Relaxed structures: CdHgZn2Se4

Shear strain was applied to CdHgZn2Se4 between [110] and [001]. The strain is the decrease of the right angle between them, in hundredths of a radian. Only the atoms relaxed in the strained cells.

CdHgZn2Se4 (P-42m), relaxed in MS-B86bl (VASP):
{"group": "P-42m", "cell": {"a": 5.895, "c": 6.022}, "sites": [["Cd", "1a", 0, 0, 0], ["Hg", "1d", 0.5, 0.5, 0], ["Se", "4n", 0.2491, 0.2491, 0.7258], ["Zn", "2f", 0, 0.5, 0.5]]}

CdHgZn2Se4 (P-42m), +1.5% shear strain between [110] and [001], relaxed in HSE06 (our DFT code):
{"group": "Cm", "cell": {"a": 8.346, "b": 8.346, "c": 5.981, "beta": 90.86}, "sites": [["Cd", "2a", 0.0019, 0, 0.0001], ["Hg", "2a", 0.0022, 0.5, 0.9999], ["Se", "2a", 0.2483, 0, 0.7267], ["Se", "2a", 0.2506, 0.5, 0.7267], ["Se", "4b", 0.4984, 0.2511, 0.2733], ["Zn", "4b", 0.25, 0.2499, 0.5]]}

CdHgZn2Se4 (P-42m), +1.5% shear strain between [110] and [001], relaxed in PBEsol (our DFT code):
{"group": "Cm", "cell": {"a": 8.251, "b": 8.251, "c": 5.931, "beta": 90.86}, "sites": [["Cd", "2a", 0.002, 0, 0.0001], ["Hg", "2a", 0.0025, 0.5, 0], ["Se", "2a", 0.248, 0, 0.7252], ["Se", "2a", 0.2511, 0.5, 0.725], ["Se", "4b", 0.4983, 0.2515, 0.2749], ["Zn", "4b", 0.25, 0.2499, 0.5]]}

CdHgZn2Se4 (P-42m), +1.5% shear strain between [110] and [001], relaxed in r2SCAN (our DFT code):
{"group": "Cm", "cell": {"a": 8.301, "b": 8.301, "c": 5.985, "beta": 90.86}, "sites": [["Cd", "2a", 0.0022, 0, 0.0001], ["Hg", "2a", 0.0032, 0.5, 0.9999], ["Se", "2a", 0.2481, 0, 0.7248], ["Se", "2a", 0.2514, 0.5, 0.7241], ["Se", "4b", 0.4979, 0.2516, 0.2755], ["Zn", "4b", 0.2496, 0.2497, 0.5]]}

CdHgZn2Se4 (P-42m), +1.5% shear strain between [110] and [001], relaxed in MS-B86bl (VASP):
{"group": "Cm", "cell": {"a": 8.336, "b": 8.336, "c": 6.022, "beta": 90.86}, "sites": [["Cd", "2a", 0.0012, 0, 0.0014], ["Hg", "2a", 0.0009, 0.5, 0.0005], ["Se", "2a", 0.2478, 0, 0.726], ["Se", "2a", 0.2499, 0.5, 0.7269], ["Se", "4b", 0.499, 0.2508, 0.2752], ["Zn", "4b", 0.2511, 0.2501, 0.4975]]}

CdHgZn2Se4 (P-42m), +3% shear strain between [110] and [001], relaxed in HSE06 (our DFT code):
{"group": "Cm", "cell": {"a": 8.347, "b": 8.346, "c": 5.982, "beta": 91.72}, "sites": [["Cd", "2a", 0.4964, 0.5, 0.9993], ["Hg", "2a", 0.4954, 0, 0.0005], ["Se", "2a", 0.2497, 0, 0.2735], ["Se", "2a", 0.2524, 0.5, 0.273], ["Se", "4b", 0.0031, 0.2491, 0.7269], ["Zn", "4b", 0.2499, 0.2503, 0.4999]]}

CdHgZn2Se4 (P-42m), +3% shear strain between [110] and [001], relaxed in PBEsol (our DFT code):
{"group": "Cm", "cell": {"a": 8.252, "b": 8.251, "c": 5.932, "beta": 91.72}, "sites": [["Cd", "2a", 0.4962, 0.5, 0.9994], ["Hg", "2a", 0.4952, 0, 0.0004], ["Se", "2a", 0.2493, 0, 0.2751], ["Se", "2a", 0.2528, 0.5, 0.2747], ["Se", "4b", 0.0034, 0.2486, 0.7252], ["Zn", "4b", 0.2499, 0.2502, 0.5]]}

CdHgZn2Se4 (P-42m), +3% shear strain between [110] and [001], relaxed in r2SCAN (our DFT code):
{"group": "Cm", "cell": {"a": 8.302, "b": 8.301, "c": 5.985, "beta": 91.72}, "sites": [["Cd", "2a", 0.4956, 0.5, 0.9994], ["Hg", "2a", 0.4936, 0, 0.0003], ["Se", "2a", 0.2487, 0, 0.2762], ["Se", "2a", 0.2522, 0.5, 0.2749], ["Se", "4b", 0.0041, 0.2486, 0.7247], ["Zn", "4b", 0.2508, 0.2506, 0.5]]}

CdHgZn2Se4 (P-42m), +3% shear strain between [110] and [001], relaxed in MS-B86bl (VASP):
{"group": "Cm", "cell": {"a": 8.337, "b": 8.336, "c": 6.023, "beta": 91.72}, "sites": [["Cd", "2a", 0.4969, 0.5, 0.9982], ["Hg", "2a", 0.4972, 0, 0], ["Se", "2a", 0.2505, 0, 0.273], ["Se", "2a", 0.2529, 0.5, 0.2741], ["Se", "4b", 0.0025, 0.2494, 0.7251], ["Zn", "4b", 0.2488, 0.2498, 0.5023]]}

CdHgZn2Se4 (P-42m), +4.5% shear strain between [110] and [001], relaxed in HSE06 (our DFT code):
{"group": "Cm", "cell": {"a": 8.348, "b": 8.346, "c": 5.983, "beta": 92.58}, "sites": [["Cd", "2a", 0.4944, 0.5, 0.9992], ["Hg", "2a", 0.4932, 0, 0.0002], ["Se", "2a", 0.2502, 0, 0.2735], ["Se", "2a", 0.2528, 0.5, 0.2731], ["Se", "4b", 0.0047, 0.2491, 0.7271], ["Zn", "4b", 0.25, 0.2503, 0.4999]]}

CdHgZn2Se4 (P-42m), +4.5% shear strain between [110] and [001], relaxed in PBEsol (our DFT code):
{"group": "Cm", "cell": {"a": 8.253, "b": 8.251, "c": 5.933, "beta": 92.58}, "sites": [["Cd", "2a", 0.494, 0.5, 0.9991], ["Hg", "2a", 0.4926, 0, 0.0003], ["Se", "2a", 0.2496, 0, 0.2752], ["Se", "2a", 0.2531, 0.5, 0.2745], ["Se", "4b", 0.0052, 0.2487, 0.7255], ["Zn", "4b", 0.2501, 0.2504, 0.4999]]}

CdHgZn2Se4 (P-42m), +4.5% shear strain between [110] and [001], relaxed in r2SCAN (our DFT code):
{"group": "Cm", "cell": {"a": 8.303, "b": 8.301, "c": 5.986, "beta": 92.58}, "sites": [["Cd", "2a", 0.4933, 0.5, 0.9989], ["Hg", "2a", 0.4904, 0, 0.0003], ["Se", "2a", 0.2488, 0, 0.2764], ["Se", "2a", 0.2525, 0.5, 0.2744], ["Se", "4b", 0.0062, 0.2487, 0.725], ["Zn", "4b", 0.2513, 0.2509, 0.4999]]}

CdHgZn2Se4 (P-42m), +4.5% shear strain between [110] and [001], relaxed in MS-B86bl (VASP):
{"group": "Cm", "cell": {"a": 8.338, "b": 8.336, "c": 6.024, "beta": 92.58}, "sites": [["Cd", "2a", 0.4947, 0.5, 0.9979], ["Hg", "2a", 0.4942, 0, 0.0002], ["Se", "2a", 0.2505, 0, 0.2734], ["Se", "2a", 0.2532, 0.5, 0.2738], ["Se", "4b", 0.0044, 0.2495, 0.7255], ["Zn", "4b", 0.2493, 0.25, 0.5019]]}
